Crystal record: CuAgSiSe3 (P21)

This crystal was derived from Cu2SiSe3 (Cmc21) by replacing 50% of the Cu by Ag in an ordered pattern.

Structure relaxed by HSE06 in our DFT code. Relaxed separately: r2SCAN (our DFT code) and the machine-learned potential PET-OMat-S.

Computing times, on virtual CPUs of a shared AMD EPYC server
Method | k-points | One run
HSE06 (our DFT code) | 3×3×3 | 98 s on 2 CPUs
r2SCAN (our DFT code) | 4×4×4 | 2.5 min on 1 CPU
r2SCAN+D4 (our DFT code) | 4×4×4 | 1.8 min on 1 CPU
B3LYP (our DFT code) | 3×3×3 | 2.2 min on 2 CPUs
PET-OMat-S | n/a | under 1 s on 1 CPU
One run is the wall time to compute the 12-atom cell from scratch, at fixed geometry with those k-points, plus any analysis of its bands, orbitals and charges, which differs between methods. Semilocal runs correct the energies, forces and stresses of HSE06 (our DFT code) and B3LYP (our DFT code) for a coarse k-mesh, and a single run's time leaves them out.

The HSE06 k-mesh is coarse, which can put its gap about 0.05 eV off.

{"space_group": "P21 (No. 4)", "abc_angstrom": [6.936, 6.533, 6.975], "angles": [90, 119.36, 90], "sites": [["Si", "2a", 0.3404, 0.5317, 0.3332], ["Cu", "2a", 0.3244, 0.9982, 0.0088], ["Ag", "2a", 0.0114, 0.5087, 0.6862], ["Se", "2a", 0.3651, 0.1642, 0.3439], ["Se", "2a", 0.3716, 0.6326, 0.0422], ["Se", "2a", 0.0175, 0.605, 0.3159]]}

Cu has 4 Se at 2.41 to 2.47 Å; Si has 4 Se at 2.24 to 2.41 Å; Ag has 4 Se at 2.64 to 2.71 Å.

At 0 K, HSE06 finds no imaginary vibration at the zone centre. Its HSE06 energy of mixing from Cu2SiSe3 and Ag2SiSe3 in the Cmc21 structure is +3 meV/atom.

Property | HSE06 | r2SCAN | PET-OMat-S
Band gap (eV) | 1.66 | 0.92 | n/a
Formation energy (eV/atom) | −0.390 | −0.332 | −0.265
Volume per atom (Å³) | 22.96 | 22.63 | 23.28
Bulk modulus (GPa) | n/a | n/a | 55
Harmonic-mean electron mass (m_e) | n/a | 0.132 | n/a
Harmonic-mean hole mass (m_e) | n/a | 0.82 | n/a

In HSE06 the gap is indirect. LDA in the program GPAW disagrees on the band gap, giving 0.38 eV. Local-orbital PBEsol in the program GPAW disagrees on the band gap, giving 0.41 eV. rMS-RPBEl in the program VASP has no result, as its relaxation didn't settle in 14 steps.